Relaxed structures: CaCuSi3

In CaCuSi3, every Cu atom was replaced by Zn, Ag or Au. Each began in the structure of CaCuSi3, and the atoms and the lattice relaxed within its symmetry.

CaCuSi3 (I4mm), relaxed in PBEsol (our DFT code):
{"group": "I4mm", "cell": {"a": 4.141, "c": 9.652}, "sites": [["Ca", "2a", 0, 0, 0.9987], ["Cu", "2a", 0, 0, 0.6311], ["Si", "2a", 0, 0, 0.3912], ["Si", "4b", 0, 0.5, 0.2511]]}

CaCuSi3 (I4mm), relaxed in N12 (VASP):
{"group": "I4mm", "cell": {"a": 4.084, "c": 9.599}, "sites": [["Ca", "2a", 0, 0, 0.9994], ["Cu", "2a", 0, 0, 0.6286], ["Si", "2a", 0, 0, 0.3899], ["Si", "4b", 0, 0.5, 0.2527]]}

CaCuSi3 (I4mm), relaxed in rev-vdW-DF2 (VASP):
{"group": "I4mm", "cell": {"a": 4.175, "c": 9.736}, "sites": [["Ca", "2a", 0, 0, 0.9996], ["Cu", "2a", 0, 0, 0.6303], ["Si", "2a", 0, 0, 0.3906], ["Si", "4b", 0, 0.5, 0.2514]]}

CaCuSi3 (I4mm), relaxed in r2SCAN+SOC (our DFT code):
{"group": "I4mm", "cell": {"a": 4.16, "c": 9.715}, "sites": [["Ca", "2a", 0, 0, 0.9994], ["Cu", "2a", 0, 0, 0.6311], ["Si", "2a", 0, 0, 0.3901], ["Si", "4b", 0, 0.5, 0.2514]]}

CaCuSi3 (I4mm), relaxed in HSE06 (our DFT code):
{"group": "I4mm", "cell": {"a": 4.174, "c": 9.799}, "sites": [["Ca", "2a", 0, 0, 0.9999], ["Cu", "2a", 0, 0, 0.6292], ["Si", "2a", 0, 0, 0.3885], ["Si", "4b", 0, 0.5, 0.2528]]}

CaCuSi3 (I4mm), relaxed in WC (SIESTA):
{"group": "I4mm", "cell": {"a": 4.157, "c": 9.695}, "sites": [["Ca", "2a", 0, 0, 0.9992], ["Cu", "2a", 0, 0, 0.6302], ["Si", "2a", 0, 0, 0.3907], ["Si", "4b", 0, 0.5, 0.2516]]}

CaZnSi3 (I4mm), relaxed in PBEsol (our DFT code):
{"group": "I4mm", "cell": {"a": 4.39, "c": 9.339}, "sites": [["Ca", "2a", 0, 0, 0.0055], ["Si", "2a", 0, 0, 0.3736], ["Si", "4b", 0, 0.5, 0.2569], ["Zn", "2a", 0, 0, 0.6304]]}

CaZnSi3 (I4mm), relaxed in N12 (VASP):
{"group": "I4mm", "cell": {"a": 4.324, "c": 9.236}, "sites": [["Ca", "2a", 0, 0, 0.0063], ["Si", "2a", 0, 0, 0.372], ["Si", "4b", 0, 0.5, 0.2583], ["Zn", "2a", 0, 0, 0.6285]]}

CaZnSi3 (I4mm), relaxed in rev-vdW-DF2 (VASP):
{"group": "I4mm", "cell": {"a": 4.436, "c": 9.39}, "sites": [["Ca", "2a", 0, 0, 0.0061], ["Si", "2a", 0, 0, 0.3729], ["Si", "4b", 0, 0.5, 0.2572], ["Zn", "2a", 0, 0, 0.6298]]}

CaZnSi3 (I4mm), relaxed in r2SCAN+SOC (our DFT code):
{"group": "I4mm", "cell": {"a": 4.408, "c": 9.421}, "sites": [["Ca", "2a", 0, 0, 0.0058], ["Si", "2a", 0, 0, 0.3731], ["Si", "4b", 0, 0.5, 0.2572], ["Zn", "2a", 0, 0, 0.63]]}

CaZnSi3 (I4mm), relaxed in HSE06 (our DFT code):
{"group": "I4mm", "cell": {"a": 4.393, "c": 9.596}, "sites": [["Ca", "2a", 0, 0, 0.0049], ["Si", "2a", 0, 0, 0.3758], ["Si", "4b", 0, 0.5, 0.2572], ["Zn", "2a", 0, 0, 0.6281]]}

CaZnSi3 (I4mm), relaxed in WC (SIESTA):
{"group": "I4mm", "cell": {"a": 4.408, "c": 9.379}, "sites": [["Ca", "2a", 0, 0, 0.0051], ["Si", "2a", 0, 0, 0.3739], ["Si", "4b", 0, 0.5, 0.2571], ["Zn", "2a", 0, 0, 0.6301]]}

CaAgSi3 (I4mm), relaxed in PBEsol (our DFT code):
{"group": "I4mm", "cell": {"a": 4.251, "c": 10.154}, "sites": [["Ag", "2a", 0, 0, 0.6232], ["Ca", "2a", 0, 0, 0.9991], ["Si", "2a", 0, 0, 0.3825], ["Si", "4b", 0, 0.5, 0.2592]]}

CaAgSi3 (I4mm), relaxed in N12 (VASP):
{"group": "I4mm", "cell": {"a": 4.158, "c": 10.24}, "sites": [["Ag", "2a", 0, 0, 0.6197], ["Ca", "2a", 0, 0, 0.9963], ["Si", "2a", 0, 0, 0.3832], ["Si", "4b", 0, 0.5, 0.2621]]}

CaAgSi3 (I4mm), relaxed in rev-vdW-DF2 (VASP):
{"group": "I4mm", "cell": {"a": 4.287, "c": 10.234}, "sites": [["Ag", "2a", 0, 0, 0.6221], ["Ca", "2a", 0, 0, 0.0005], ["Si", "2a", 0, 0, 0.3816], ["Si", "4b", 0, 0.5, 0.2596]]}

CaAgSi3 (I4mm), relaxed in r2SCAN+SOC (our DFT code):
{"group": "I4mm", "cell": {"a": 4.278, "c": 10.222}, "sites": [["Ag", "2a", 0, 0, 0.6229], ["Ca", "2a", 0, 0, 0.0001], ["Si", "2a", 0, 0, 0.3812], ["Si", "4b", 0, 0.5, 0.2595]]}

CaAgSi3 (I4mm), relaxed in HSE06 (our DFT code):
{"group": "I4mm", "cell": {"a": 4.263, "c": 10.357}, "sites": [["Ag", "2a", 0, 0, 0.6211], ["Ca", "2a", 0, 0, 0.0003], ["Si", "2a", 0, 0, 0.3812], ["Si", "4b", 0, 0.5, 0.2604]]}

CaAgSi3 (I4mm), relaxed in WC (SIESTA):
{"group": "I4mm", "cell": {"a": 4.268, "c": 10.241}, "sites": [["Ag", "2a", 0, 0, 0.6217], ["Ca", "2a", 0, 0, 0], ["Si", "2a", 0, 0, 0.3821], ["Si", "4b", 0, 0.5, 0.2598]]}

CaAuSi3 (I4mm), relaxed in PBEsol (our DFT code):
{"group": "I4mm", "cell": {"a": 4.302, "c": 9.842}, "sites": [["Au", "2a", 0, 0, 0.628], ["Ca", "2a", 0, 0, 0.9987], ["Si", "2a", 0, 0, 0.3819], ["Si", "4b", 0, 0.5, 0.2574]]}

CaAuSi3 (I4mm), relaxed in N12 (VASP):
{"group": "I4mm", "cell": {"a": 4.239, "c": 9.79}, "sites": [["Au", "2a", 0, 0, 0.6255], ["Ca", "2a", 0, 0, 0.9975], ["Si", "2a", 0, 0, 0.381], ["Si", "4b", 0, 0.5, 0.2596]]}

CaAuSi3 (I4mm), relaxed in rev-vdW-DF2 (VASP):
{"group": "I4mm", "cell": {"a": 4.333, "c": 9.915}, "sites": [["Au", "2a", 0, 0, 0.627], ["Ca", "2a", 0, 0, 0.0001], ["Si", "2a", 0, 0, 0.3811], ["Si", "4b", 0, 0.5, 0.2575]]}

CaAuSi3 (I4mm), relaxed in r2SCAN+SOC (our DFT code):
{"group": "I4mm", "cell": {"a": 4.323, "c": 9.845}, "sites": [["Au", "2a", 0, 0, 0.6292], ["Ca", "2a", 0, 0, 0.999], ["Si", "2a", 0, 0, 0.3814], ["Si", "4b", 0, 0.5, 0.2568]]}

CaAuSi3 (I4mm), relaxed in HSE06 (our DFT code):
{"group": "I4mm", "cell": {"a": 4.304, "c": 9.982}, "sites": [["Au", "2a", 0, 0, 0.6272], ["Ca", "2a", 0, 0, 0.9994], ["Si", "2a", 0, 0, 0.3822], ["Si", "4b", 0, 0.5, 0.2573]]}

CaAuSi3 (I4mm), relaxed in WC (SIESTA):
{"group": "I4mm", "cell": {"a": 4.311, "c": 9.948}, "sites": [["Au", "2a", 0, 0, 0.6257], ["Ca", "2a", 0, 0, 0.0003], ["Si", "2a", 0, 0, 0.3814], ["Si", "4b", 0, 0.5, 0.258]]}

CaAuSi3 (I4mm), held on the lattice of CaCuSi3, relaxed in r2SCAN (our DFT code):
{"group": "I4mm", "cell": {"a": 4.159, "c": 9.715}, "sites": [["Au", "2a", 0, 0, 0.6253], ["Ca", "2a", 0, 0, 0.9986], ["Si", "2a", 0, 0, 0.383], ["Si", "4b", 0, 0.5, 0.2582]]}

CaAuSi3 (I4mm), held on the lattice of CaCuSi3, relaxed in PBEsol (our DFT code):
{"group": "I4mm", "cell": {"a": 4.141, "c": 9.652}, "sites": [["Au", "2a", 0, 0, 0.6254], ["Ca", "2a", 0, 0, 0.9977], ["Si", "2a", 0, 0, 0.3834], ["Si", "4b", 0, 0.5, 0.2584]]}

CaAuSi3 (I4mm), held on the lattice of CaCuSi3, relaxed in N12 (VASP):
{"group": "I4mm", "cell": {"a": 4.084, "c": 9.601}, "sites": [["Au", "2a", 0, 0, 0.6232], ["Ca", "2a", 0, 0, 0.9969], ["Si", "2a", 0, 0, 0.3829], ["Si", "4b", 0, 0.5, 0.2602]]}

CaAuSi3 (I4mm), held on the lattice of CaCuSi3, relaxed in rev-vdW-DF2 (VASP):
{"group": "I4mm", "cell": {"a": 4.175, "c": 9.737}, "sites": [["Au", "2a", 0, 0, 0.6245], ["Ca", "2a", 0, 0, 0.999], ["Si", "2a", 0, 0, 0.3825], ["Si", "4b", 0, 0.5, 0.2587]]}

CaAuSi3 (I4mm), held on the lattice of CaCuSi3, relaxed in r2SCAN+SOC (our DFT code):
{"group": "I4mm", "cell": {"a": 4.16, "c": 9.715}, "sites": [["Au", "2a", 0, 0, 0.6257], ["Ca", "2a", 0, 0, 0.9985], ["Si", "2a", 0, 0, 0.3831], ["Si", "4b", 0, 0.5, 0.258]]}

CaAuSi3 (I4mm), held on the lattice of CaCuSi3, relaxed in HSE06 (our DFT code):
{"group": "I4mm", "cell": {"a": 4.174, "c": 9.799}, "sites": [["Au", "2a", 0, 0, 0.6251], ["Ca", "2a", 0, 0, 0.9987], ["Si", "2a", 0, 0, 0.3829], ["Si", "4b", 0, 0.5, 0.2583]]}

CaAuSi3 (I4mm), held on the lattice of CaCuSi3, relaxed in WC (SIESTA):
{"group": "I4mm", "cell": {"a": 4.157, "c": 9.696}, "sites": [["Au", "2a", 0, 0, 0.6241], ["Ca", "2a", 0, 0, 0.9986], ["Si", "2a", 0, 0, 0.3825], ["Si", "4b", 0, 0.5, 0.259]]}
